Relaxed structures: Mg4InSb

One point defect at a time was put into Mg4InSb: Mg-on-In antisite; Sb-on-In antisite; N interstitial. The perfect cell has 24 atoms. Its lattice was held, and the atoms relaxed.

Mg4InSb (R-3m), relaxed in PBE (SIESTA):
{"group": "R-3m", "cell": {"a": 4.838, "c": 24.054}, "sites": [["In", "3b", 0, 0, 0.5], ["Mg", "6c", 0, 0, 0.1311], ["Mg", "6c", 0, 0, 0.3821], ["Sb", "3a", 0, 0, 0]]}

A neutral Mg-on-In antisite in Mg4InSb (R-3m), 24-atom cell, relaxed in PBEsol (VASP):
{"group": "R-3m", "cell": {"a": 9.539, "c": 23.624}, "sites": [["In", "9e", 0, 0.5, 0], ["Mg", "3a", 0, 0, 0], ["Mg", "6c", 0, 0, 0.1185], ["Mg", "6c", 0, 0, 0.3687], ["Mg", "18h", 0.0006, 0.5003, 0.1184], ["Mg", "18h", 0.0018, 0.5009, 0.3702], ["Sb", "3b", 0, 0, 0.5], ["Sb", "9d", 0, 0.5, 0.5]]}

A neutral Mg-on-In antisite in Mg4InSb (R-3m), 24-atom cell, relaxed in PBE (SIESTA):
{"group": "R-3m", "cell": {"a": 9.676, "c": 24.054}, "sites": [["In", "9e", 0, 0.5, 0], ["Mg", "3a", 0, 0, 0], ["Mg", "6c", 0, 0, 0.1176], ["Mg", "6c", 0, 0, 0.3685], ["Mg", "18h", 0.0002, 0.5001, 0.118], ["Mg", "18h", 0.0003, 0.5001, 0.6299], ["Sb", "3b", 0, 0, 0.5], ["Sb", "9d", 0, 0.5, 0.5]]}

A neutral Sb-on-In antisite in Mg4InSb (R-3m), 24-atom cell, relaxed in PBEsol (VASP):
{"group": "R-3m", "cell": {"a": 9.539, "c": 23.624}, "sites": [["In", "9e", 0, 0.5, 0], ["Mg", "6c", 0, 0, 0.1237], ["Mg", "6c", 0, 0, 0.3702], ["Mg", "18h", 0.0028, 0.5014, 0.1183], ["Mg", "18h", 0.0136, 0.5068, 0.3701], ["Sb", "3a", 0, 0, 0], ["Sb", "3b", 0, 0, 0.5], ["Sb", "9d", 0, 0.5, 0.5]]}

A neutral Sb-on-In antisite in Mg4InSb (R-3m), 24-atom cell, relaxed in PBE (SIESTA):
{"group": "R-3m", "cell": {"a": 9.676, "c": 24.054}, "sites": [["In", "9e", 0, 0.5, 0], ["Mg", "6c", 0, 0, 0.1231], ["Mg", "6c", 0, 0, 0.3704], ["Mg", "18h", 0.0031, 0.5016, 0.118], ["Mg", "18h", 0.0132, 0.5066, 0.3701], ["Sb", "3a", 0, 0, 0], ["Sb", "3b", 0, 0, 0.5], ["Sb", "9d", 0, 0.5, 0.5]]}

A neutral N interstitial in Mg4InSb (R-3m), 24-atom cell, relaxed in PBEsol (VASP):
25
Lattice="4.7696 -8.2612 0 -4.7696 -8.2612 0 -4.7696 2.7537 -7.8747" pbc="T T T"
Sb -2.37 -1.443 -7.868
Sb -4.759 -5.597 -7.842
Mg -4.908 -11.368 -7.102
Mg -2.293 -6.897 -6.811
Mg -7.228 -6.918 -6.724
Mg -4.695 -2.89 -6.626
Mg -2.141 -9.66 -4.896
Mg -2.385 -1.365 -4.877
Mg -4.713 -5.649 -4.767
Mg 0.118 -5.447 -4.758
In -4.653 -10.809 -4.393
In -2.238 -6.966 -3.989
In -2.351 1.321 -3.872
In -4.58 -2.96 -3.843
Mg -2.434 -12.339 -3.209
Mg 0.099 -8.495 -3.113
Mg -4.732 -8.278 -3.118
Mg -1.994 -4.265 -3.027
N 0.154 -4.252 -2.876
Mg 0.679 -5.933 -1.802
Mg 0.092 -2.927 -1.306
Mg -2.399 -7.099 -1.163
Mg 0.036 -11.141 -1.055
Sb 0.032 -0.279 -0.224
Sb -2.341 -4.291 -0.006

A neutral N interstitial in Mg4InSb (R-3m), 24-atom cell, relaxed in PBE (SIESTA):
25
Lattice="4.8381 -8.3798 0 -4.8381 -8.3798 0 -4.8381 2.7933 -8.018" pbc="T T T"
Sb -4.836 -5.684 -7.964
Sb -7.216 -1.571 -8.016
Sb -2.417 -1.451 -8.001
Mg -5.011 -11.564 -7.262
Mg -2.319 -7.013 -6.932
Mg -7.353 -6.999 -6.833
Mg -4.761 -2.934 -6.734
Mg -2.147 -9.796 -4.974
Mg -2.429 -1.365 -4.966
Mg -4.777 -5.734 -4.855
Mg 0.132 -5.52 -4.848
In -4.717 -10.951 -4.526
In -2.251 -7.06 -4.063
In 2.459 -7.03 -3.917
In -4.628 -3.015 -3.896
Mg -2.473 -12.498 -3.263
Mg -4.775 -8.401 -3.204
Mg 0.108 -8.623 -3.144
Mg -2.018 -4.327 -3.08
N 0.154 -4.301 -2.936
Mg 0.662 -6.009 -1.827
Mg 0.088 -2.973 -1.337
Mg -2.43 -7.209 -1.187
Mg 0.03 -11.301 -1.059
Sb 0.029 -0.302 -0.268
